Triclinic Cu2Sn2As2PSb from first principles

This crystal was built from Zn2Sn2P3Sb (C2) by replacing Zn by Cu, then replacing 66.7% of the P by As in an ordered pattern.

We optimised the atoms and lattice with plane-wave r2SCAN in VASP. We then ran the hybrid HSE06 (VASP) on the result. For comparison we relaxed it with PBEsol (VASP) and the machine-learned potential PET-OMat-S.

Computing times, on virtual CPUs of a shared AMD EPYC server
Method | k-points | One run
r2SCAN (VASP) | 8×8×8 | not given
r2SCAN (GPAW) | 8×8×8 | 19 min on 8 CPUs
PBEsol (VASP) | 8×8×8 | not given
HSE06 (VASP) | 6×6×6 | not given
PET-OMat-S | n/a | under 1 s on 1 CPU
One run is the wall time to compute the 8-atom cell from scratch, at fixed geometry with those k-points, plus any analysis of its bands, orbitals and charges, which differs between methods. HSE06 (VASP) takes its exact exchange from every second k-point along each axis.

The formation energy's elemental references include orthorhombic P. HSE06 tends to make a metal's bands too wide and its moments too large, so a GGA is often nearer to measurement. The density of states is a broadened average over interpolated bands, and can be 20% or more from the value at the Fermi level itself. The k-mesh alone can make changes of about 3% in the density of states, so its trend here is hardly resolved.

The crystal is triclinic (P1). Its primitive cell in POSCAR format:
Cu2Sn2As2PSb
1.0
6.4679 -2.8542 0.0958
6.4897 2.9034 0.1048
-2.5109 -0.0012 5.1805
As P Cu Sn Sb
2 1 2 2 1
Direct
0.1799 0.8189 0.5019
0.4754 0.0275 0.2128
0.9744 0.5228 0.7847
0.1255 0.1506 0.8582
0.8736 0.8486 0.1218
0.6055 0.6577 0.3962
0.3356 0.4032 0.6189
0.7883 0.2127 0.0056

Method | Formation energy (eV/atom) | Volume per atom (Å³) | Bulk modulus (GPa) | Density of states within 0.4 eV of E_F (states/eV per atom)
r2SCAN | −0.017 | 24.34 | n/a | 0.42
HSE06 | n/a | n/a | n/a | 0.36
PBEsol | 0.032 | 23.99 | n/a | 0.42
PET-OMat-S | 0.004 | 25.07 | 58 | n/a

It has no band gap in r2SCAN. It has none in HSE06 either.

At 0 K, PET-OMat-S finds no imaginary vibration in a supercell of 64 atoms.